Relaxed structures: Ca3LaAu4

One point defect at a time was put into Ca3LaAu4: Au vacancy; La-on-Au antisite; Ca interstitial. The perfect cell has 32 atoms. Its lattice was held, and the atoms relaxed.

Ca3LaAu4 (Im-3m), relaxed in r2SCAN:
{"group": "Im-3m", "cell": {"a": 7.295}, "sites": [["Au", "8c", 0.25, 0.25, 0.25], ["Ca", "6b", 0, 0, 0.5], ["La", "2a", 0, 0, 0]]}

Ca3LaAu4 (Im-3m), relaxed in PBEsol:
{"group": "Im-3m", "cell": {"a": 7.214}, "sites": [["Au", "8c", 0.25, 0.25, 0.25], ["Ca", "6b", 0, 0, 0.5], ["La", "2a", 0, 0, 0]]}

A neutral Au vacancy in Ca3LaAu4 (Im-3m), 32-atom cell, relaxed in r2SCAN:
{"group": "R-3m", "cell": {"a": 10.316, "c": 25.27}, "sites": [["Au", "3a", 0, 0, 0], ["Au", "6c", 0, 0, 0.2503], ["Au", "9d", 0, 0.5, 0.5], ["Au", "9e", 0, 0.5, 0], ["Au", "18h", 0.0043, 0.5021, 0.2488], ["Ca", "18h", 0.0001, 0.5001, 0.3748], ["Ca", "18h", 0.0026, 0.5013, 0.8753], ["La", "6c", 0, 0, 0.1247], ["La", "6c", 0, 0, 0.3745]]}

A neutral Au vacancy in Ca3LaAu4 (Im-3m), 32-atom cell, relaxed in PBEsol:
{"group": "R-3m", "cell": {"a": 10.201, "c": 24.988}, "sites": [["Au", "3b", 0, 0, 0.5], ["Au", "6c", 0, 0, 0.2498], ["Au", "9d", 0, 0.5, 0.5], ["Au", "9e", 0, 0.5, 0], ["Au", "18h", 0.0029, 0.5015, 0.7493], ["Ca", "18h", 0.0004, 0.5002, 0.875], ["Ca", "18h", 0.0018, 0.5009, 0.3753], ["La", "6c", 0, 0, 0.1256], ["La", "6c", 0, 0, 0.3751]]}

A neutral La-on-Au antisite in Ca3LaAu4 (Im-3m), 32-atom cell, relaxed in r2SCAN:
{"group": "R-3m", "cell": {"a": 10.316, "c": 25.27}, "sites": [["Au", "3a", 0, 0, 0], ["Au", "6c", 0, 0, 0.2513], ["Au", "9d", 0, 0.5, 0.5], ["Au", "9e", 0, 0.5, 0], ["Au", "18h", 0.0164, 0.5082, 0.2422], ["Ca", "18h", 0.0053, 0.5027, 0.6261], ["Ca", "18h", 0.0228, 0.5114, 0.8789], ["La", "3b", 0, 0, 0.5], ["La", "6c", 0, 0, 0.1235], ["La", "6c", 0, 0, 0.3714]]}

A neutral La-on-Au antisite in Ca3LaAu4 (Im-3m), 32-atom cell, relaxed in PBEsol:
{"group": "R-3m", "cell": {"a": 10.201, "c": 24.988}, "sites": [["Au", "3a", 0, 0, 0], ["Au", "6c", 0, 0, 0.2518], ["Au", "9d", 0, 0.5, 0.5], ["Au", "9e", 0, 0.5, 0], ["Au", "18h", 0.0136, 0.5068, 0.2429], ["Ca", "18h", 0.0045, 0.5023, 0.6261], ["Ca", "18h", 0.0215, 0.5107, 0.8787], ["La", "3b", 0, 0, 0.5], ["La", "6c", 0, 0, 0.1238], ["La", "6c", 0, 0, 0.3724]]}

A neutral Ca interstitial in Ca3LaAu4 (Im-3m), 32-atom cell, relaxed in r2SCAN:
{"group": "Imm2", "cell": {"a": 10.316, "b": 14.59, "c": 10.316}, "sites": [["Au", "4d", 0, 0.1062, 0.7651], ["Au", "4d", 0, 0.1063, 0.2278], ["Au", "4d", 0, 0.3706, 0.2519], ["Au", "4d", 0, 0.3709, 0.7409], ["Au", "8e", 0.215, 0.3485, 0.4952], ["Au", "8e", 0.2465, 0.3694, 0.9964], ["Ca", "2b", 0, 0.5, 0.9966], ["Ca", "4c", 0.1311, 0, 0.9968], ["Ca", "4c", 0.2348, 0.5, 0.7717], ["Ca", "4c", 0.2348, 0.5, 0.2215], ["Ca", "4d", 0, 0.2309, 0.4965], ["Ca", "8e", 0.2499, 0.2496, 0.2458], ["La", "2a", 0, 0, 0.4965], ["La", "2b", 0, 0.5, 0.4963], ["La", "4d", 0, 0.2445, 0.9959]]}

A neutral Ca interstitial in Ca3LaAu4 (Im-3m), 32-atom cell, relaxed in PBEsol:
{"group": "Imm2", "cell": {"a": 10.201, "b": 14.427, "c": 10.201}, "sites": [["Au", "4d", 0, 0.1062, 0.7641], ["Au", "4d", 0, 0.1064, 0.2289], ["Au", "4d", 0, 0.3694, 0.2534], ["Au", "4d", 0, 0.3698, 0.7394], ["Au", "8e", 0.2143, 0.3482, 0.495], ["Au", "8e", 0.2452, 0.3697, 0.9964], ["Ca", "2b", 0, 0.5, 0.9967], ["Ca", "4c", 0.1309, 0, 0.9968], ["Ca", "4c", 0.2343, 0.5, 0.7703], ["Ca", "4c", 0.2343, 0.5, 0.223], ["Ca", "4d", 0, 0.2295, 0.4965], ["Ca", "8e", 0.2499, 0.2496, 0.2457], ["La", "2a", 0, 0, 0.4966], ["La", "2b", 0, 0.5, 0.4963], ["La", "4d", 0, 0.2439, 0.996]]}
